Relaxed structures: W4Se5Te3

The amount of I in W4Se5Te3 was varied, by putting it in place of one Se atom (site 3 of 5) in cells of 36 and 12 atoms. In each cell the atoms and the lattice relaxed.

I substituting for Se (site 3 of 5) in W4Se5Te3 (P3m1), 6.67% I, relaxed in PBE+D3(BJ) (VASP):
{"group": "P31m", "cell": {"a": 5.83, "c": 26.494}, "sites": [["I", "1a", 0, 0, 0.9419], ["Se", "1a", 0, 0, 0.3087], ["Se", "2b", "1/3", "2/3", 0.3087], ["Se", "2b", "1/3", "2/3", 0.9409], ["Se", "3c", 0, 0.3322, 0.6851], ["Se", "3c", 0, 0.3334, 0.1954], ["Se", "3c", 0, 0.3338, 0.5601], ["Te", "1a", 0, 0, 0.4421], ["Te", "1a", 0, 0, 0.8098], ["Te", "2b", "1/3", "2/3", 0.4421], ["Te", "2b", "1/3", "2/3", 0.8002], ["Te", "3c", 0, 0.3341, 0.0619], ["W", "1a", 0, 0, 0.1334], ["W", "1a", 0, 0, 0.6224], ["W", "2b", "1/3", "2/3", 0.1334], ["W", "2b", "1/3", "2/3", 0.6227], ["W", "3c", 0, 0.3334, 0.3707], ["W", "3c", 0, 0.3697, 0.8752]]}

I substituting for Se (site 3 of 5) in W4Se5Te3 (P3m1), 20% I, spin-polarized, relaxed in PBE+D3(BJ) (VASP):
12
Lattice="-1.6872 2.9223 0 -1.6872 -2.9223 0 0 0 26.9895" pbc="T T T"
Te -1.687 0.974 1.874
W -1.687 -0.974 3.764
Se -1.687 0.974 5.405
Se -1.687 -0.974 8.402
W -1.687 0.974 10.041
Te -1.687 -0.974 11.93
Se -1.687 0.974 15.057
W -1.687 -0.974 16.709
Se -1.687 0.974 18.364
Te -1.687 -0.974 21.533
W -1.687 0.974 23.397
I -1.687 -0.974 25.462
